Relaxed structures: Mo4IrRhCu2

Biaxial strain was applied to Mo4IrRhCu2 in the (001) plane. Positive strain is tensile. The atoms and the rest of the lattice relaxed, so that the only stress is the imposed one.

Mo4IrRhCu2 (P4/mmm), relaxed in GAM (VASP):
{"group": "P4/mmm", "cell": {"a": 3.756, "c": 8.197}, "sites": [["Cu", "1a", 0, 0, 0], ["Cu", "1d", 0.5, 0.5, 0.5], ["Ir", "1c", 0.5, 0.5, 0], ["Mo", "4i", 0, 0.5, 0.2495], ["Rh", "1b", 0, 0, 0.5]]}

Mo4IrRhCu2 (P4/mmm), -1.5% biaxial strain in the (001) plane, relaxed in r2SCAN (our DFT code):
{"group": "P4/mmm", "cell": {"a": 3.66, "c": 8.312}, "sites": [["Cu", "1a", 0, 0, 0], ["Cu", "1d", 0.5, 0.5, 0.5], ["Ir", "1c", 0.5, 0.5, 0], ["Mo", "4i", 0, 0.5, 0.2499], ["Rh", "1b", 0, 0, 0.5]]}

Mo4IrRhCu2 (P4/mmm), -1.5% biaxial strain in the (001) plane, relaxed in PBEsol (our DFT code):
{"group": "P4/mmm", "cell": {"a": 3.647, "c": 8.243}, "sites": [["Cu", "1a", 0, 0, 0], ["Cu", "1d", 0.5, 0.5, 0.5], ["Ir", "1c", 0.5, 0.5, 0], ["Mo", "4i", 0, 0.5, 0.2501], ["Rh", "1b", 0, 0, 0.5]]}

Mo4IrRhCu2 (P4/mmm), -1.5% biaxial strain in the (001) plane, relaxed in GAM (VASP):
{"group": "P4/mmm", "cell": {"a": 3.7, "c": 8.317}, "sites": [["Cu", "1a", 0, 0, 0], ["Cu", "1d", 0.5, 0.5, 0.5], ["Ir", "1c", 0.5, 0.5, 0], ["Mo", "4i", 0, 0.5, 0.2494], ["Rh", "1b", 0, 0, 0.5]]}

Mo4IrRhCu2 (P4/mmm), -1.5% biaxial strain in the (001) plane, relaxed in HSE06 (our DFT code):
{"group": "P4/mmm", "cell": {"a": 3.629, "c": 8.353}, "sites": [["Cu", "1a", 0, 0, 0], ["Cu", "1d", 0.5, 0.5, 0.5], ["Ir", "1c", 0.5, 0.5, 0], ["Mo", "4i", 0, 0.5, 0.2496], ["Rh", "1b", 0, 0, 0.5]]}

Mo4IrRhCu2 (P4/mmm), -3% biaxial strain in the (001) plane, relaxed in r2SCAN (our DFT code):
{"group": "P4/mmm", "cell": {"a": 3.604, "c": 8.429}, "sites": [["Cu", "1a", 0, 0, 0], ["Cu", "1d", 0.5, 0.5, 0.5], ["Ir", "1c", 0.5, 0.5, 0], ["Mo", "4i", 0, 0.5, 0.25], ["Rh", "1b", 0, 0, 0.5]]}

Mo4IrRhCu2 (P4/mmm), -3% biaxial strain in the (001) plane, relaxed in PBEsol (our DFT code):
{"group": "P4/mmm", "cell": {"a": 3.591, "c": 8.359}, "sites": [["Cu", "1a", 0, 0, 0], ["Cu", "1d", 0.5, 0.5, 0.5], ["Ir", "1c", 0.5, 0.5, 0], ["Mo", "4i", 0, 0.5, 0.2502], ["Rh", "1b", 0, 0, 0.5]]}

Mo4IrRhCu2 (P4/mmm), -3% biaxial strain in the (001) plane, relaxed in GAM (VASP):
{"group": "P4/mmm", "cell": {"a": 3.644, "c": 8.423}, "sites": [["Cu", "1a", 0, 0, 0], ["Cu", "1d", 0.5, 0.5, 0.5], ["Ir", "1c", 0.5, 0.5, 0], ["Mo", "4i", 0, 0.5, 0.2493], ["Rh", "1b", 0, 0, 0.5]]}

Mo4IrRhCu2 (P4/mmm), -3% biaxial strain in the (001) plane, relaxed in HSE06 (our DFT code):
{"group": "P4/mmm", "cell": {"a": 3.574, "c": 8.455}, "sites": [["Cu", "1a", 0, 0, 0], ["Cu", "1d", 0.5, 0.5, 0.5], ["Ir", "1c", 0.5, 0.5, 0], ["Mo", "4i", 0, 0.5, 0.2499], ["Rh", "1b", 0, 0, 0.5]]}

Mo4IrRhCu2 (P4/mmm), -4.5% biaxial strain in the (001) plane, relaxed in r2SCAN (our DFT code):
{"group": "P4/mmm", "cell": {"a": 3.549, "c": 8.545}, "sites": [["Cu", "1a", 0, 0, 0], ["Cu", "1d", 0.5, 0.5, 0.5], ["Ir", "1c", 0.5, 0.5, 0], ["Mo", "4i", 0, 0.5, 0.2501], ["Rh", "1b", 0, 0, 0.5]]}

Mo4IrRhCu2 (P4/mmm), -4.5% biaxial strain in the (001) plane, relaxed in PBEsol (our DFT code):
{"group": "P4/mmm", "cell": {"a": 3.536, "c": 8.473}, "sites": [["Cu", "1a", 0, 0, 0], ["Cu", "1d", 0.5, 0.5, 0.5], ["Ir", "1c", 0.5, 0.5, 0], ["Mo", "4i", 0, 0.5, 0.2503], ["Rh", "1b", 0, 0, 0.5]]}

Mo4IrRhCu2 (P4/mmm), -4.5% biaxial strain in the (001) plane, relaxed in GAM (VASP):
{"group": "P4/mmm", "cell": {"a": 3.587, "c": 8.519}, "sites": [["Cu", "1a", 0, 0, 0], ["Cu", "1d", 0.5, 0.5, 0.5], ["Ir", "1c", 0.5, 0.5, 0], ["Mo", "4i", 0, 0.5, 0.2493], ["Rh", "1b", 0, 0, 0.5]]}

Mo4IrRhCu2 (P4/mmm), -4.5% biaxial strain in the (001) plane, relaxed in HSE06 (our DFT code):
{"group": "P4/mmm", "cell": {"a": 3.519, "c": 8.567}, "sites": [["Cu", "1a", 0, 0, 0], ["Cu", "1d", 0.5, 0.5, 0.5], ["Ir", "1c", 0.5, 0.5, 0], ["Mo", "4i", 0, 0.5, 0.2499], ["Rh", "1b", 0, 0, 0.5]]}

Mo4IrRhCu2 (P4/mmm), -4.5% biaxial strain in the (001) plane, other dimensions held, relaxed in r2SCAN (our DFT code):
{"group": "P4/mmm", "cell": {"a": 3.549, "c": 8.185}, "sites": [["Cu", "1a", 0, 0, 0], ["Cu", "1d", 0.5, 0.5, 0.5], ["Ir", "1c", 0.5, 0.5, 0], ["Mo", "4i", 0, 0.5, 0.2506], ["Rh", "1b", 0, 0, 0.5]]}

Mo4IrRhCu2 (P4/mmm), -4.5% biaxial strain in the (001) plane, other dimensions held, relaxed in PBEsol (our DFT code):
{"group": "P4/mmm", "cell": {"a": 3.536, "c": 8.116}, "sites": [["Cu", "1a", 0, 0, 0], ["Cu", "1d", 0.5, 0.5, 0.5], ["Ir", "1c", 0.5, 0.5, 0], ["Mo", "4i", 0, 0.5, 0.2508], ["Rh", "1b", 0, 0, 0.5]]}

Mo4IrRhCu2 (P4/mmm), -4.5% biaxial strain in the (001) plane, other dimensions held, relaxed in GAM (VASP):
{"group": "P4/mmm", "cell": {"a": 3.587, "c": 8.197}, "sites": [["Cu", "1a", 0, 0, 0], ["Cu", "1d", 0.5, 0.5, 0.5], ["Ir", "1c", 0.5, 0.5, 0], ["Mo", "4i", 0, 0.5, 0.2499], ["Rh", "1b", 0, 0, 0.5]]}

Mo4IrRhCu2 (P4/mmm), -4.5% biaxial strain in the (001) plane, other dimensions held, relaxed in HSE06 (our DFT code):
{"group": "P4/mmm", "cell": {"a": 3.519, "c": 8.238}, "sites": [["Cu", "1a", 0, 0, 0], ["Cu", "1d", 0.5, 0.5, 0.5], ["Ir", "1c", 0.5, 0.5, 0], ["Mo", "4i", 0, 0.5, 0.2505], ["Rh", "1b", 0, 0, 0.5]]}
